Computed properties of Ba2CuAsBi (Cmc21)

Ba2CuAsBi was modelled from Ba2HgAsBi (Cmc21) by replacing Hg by Cu.

The geometry is from r2SCAN (VASP, 520 eV cutoff) under symmetry constraints. Values from PBEsol (GPAW) and the machine-learned potential MACE-MPA-0 follow a separate relaxation.

Computing times, on virtual CPUs of a shared Intel Xeon server
Method | k-points | One run
r2SCAN (VASP) | 7×7×4 | not given
PBEsol (GPAW) | 7×7×4 | 3.1 min on 8 CPUs
HSE06 (VASP) | 4×4×2 | not given
MACE-MPA-0 | n/a | under 1 s on 1 CPU
One run is the wall time to compute the 10-atom cell from scratch, at fixed geometry with those k-points, plus any analysis of its bands, orbitals and charges, which differs between methods.

An atom moved by 0.8 Å as the cell relaxed, so its bonds may not be those that it was built with. The cell's proportions changed by 22% as it relaxed. The density of states is a broadened average over interpolated bands, and can be 20% or more from the value at the Fermi level itself.

data_Ba2CuAsBi
_symmetry_space_group_name_H-M 'Cmc21'
_symmetry_Int_Tables_number 36
_cell_length_a 4.233
_cell_length_b 18.731
_cell_length_c 8.406
_cell_angle_alpha 90
_cell_angle_beta 90
_cell_angle_gamma 90
loop_
_atom_site_label
_atom_site_fract_x
_atom_site_fract_y
_atom_site_fract_z
As1 0 0.1391 0.2363
Ba1 0 0.0121 0.5117
Ba2 0 0.7385 0.4429
Cu1 0 0.6295 0.1072
Bi1 0 0.3864 0.2904

At 0 K, MACE-MPA-0 finds no imaginary vibration in a supercell of 20 atoms.

Property | Method and value
Formation energy (eV/atom) | r2SCAN gives −0.904, PBEsol gives −0.732, MACE-MPA-0 gives −0.748
Volume per atom (Å³) | r2SCAN gives 33.33, PBEsol gives 32.24, MACE-MPA-0 gives 34.67
Bulk modulus (GPa) | MACE-MPA-0 gives 30
Density of states at E_F (states/eV per atom) | r2SCAN gives 0.52, PBEsol gives 0.57

It has no band gap in r2SCAN, and the states at the Fermi level are mainly Cu d, As p and Bi p.